Relaxed structures: NbIrAl2

In NbIrAl2, every Ir atom was replaced by Rh or Pt. Each began in the structure of NbIrAl2, and the atoms and the lattice relaxed within its symmetry.

NbIrAl2 (P4/mmm), relaxed in r2SCAN (VASP):
{"group": "P4/mmm", "cell": {"a": 2.936, "c": 6.968}, "sites": [["Al", "2h", 0.5, 0.5, 0.2819], ["Ir", "1b", 0, 0, 0.5], ["Nb", "1a", 0, 0, 0]]}

NbIrAl2 (P4/mmm), relaxed in PBEsol (VASP):
{"group": "P4/mmm", "cell": {"a": 2.926, "c": 6.946}, "sites": [["Al", "2h", 0.5, 0.5, 0.2804], ["Ir", "1b", 0, 0, 0.5], ["Nb", "1a", 0, 0, 0]]}

NbIrAl2 (P4/mmm), relaxed in LDA (GPAW):
{"group": "P4/mmm", "cell": {"a": 2.906, "c": 6.897}, "sites": [["Al", "2h", 0.5, 0.5, 0.28], ["Ir", "1b", 0, 0, 0.5], ["Nb", "1a", 0, 0, 0]]}

NbIrAl2 (P4/mmm), relaxed in r2SCAN-L (VASP):
{"group": "P4/mmm", "cell": {"a": 2.941, "c": 6.969}, "sites": [["Al", "2h", 0.5, 0.5, 0.2802], ["Ir", "1b", 0, 0, 0.5], ["Nb", "1a", 0, 0, 0]]}

NbRhAl2 (P4/mmm), relaxed in LDA (GPAW):
{"group": "P4/mmm", "cell": {"a": 2.91, "c": 6.825}, "sites": [["Al", "2h", 0.5, 0.5, 0.2822], ["Nb", "1a", 0, 0, 0], ["Rh", "1b", 0, 0, 0.5]]}

NbRhAl2 (P4/mmm), relaxed in r2SCAN-L (VASP):
{"group": "P4/mmm", "cell": {"a": 2.946, "c": 6.886}, "sites": [["Al", "2h", 0.5, 0.5, 0.2827], ["Nb", "1a", 0, 0, 0], ["Rh", "1b", 0, 0, 0.5]]}

NbPtAl2 (P4/mmm), relaxed in r2SCAN (VASP):
{"group": "P4/mmm", "cell": {"a": 2.909, "c": 7.328}, "sites": [["Al", "2h", 0.5, 0.5, 0.274], ["Nb", "1a", 0, 0, 0], ["Pt", "1b", 0, 0, 0.5]]}

NbPtAl2 (P4/mmm), relaxed in PBEsol (VASP):
{"group": "P4/mmm", "cell": {"a": 2.854, "c": 7.523}, "sites": [["Al", "2h", 0.5, 0.5, 0.2706], ["Nb", "1a", 0, 0, 0], ["Pt", "1b", 0, 0, 0.5]]}

NbPtAl2 (P4/mmm), relaxed in r2SCAN-L (VASP):
{"group": "P4/mmm", "cell": {"a": 2.879, "c": 7.509}, "sites": [["Al", "2h", 0.5, 0.5, 0.2701], ["Nb", "1a", 0, 0, 0], ["Pt", "1b", 0, 0, 0.5]]}
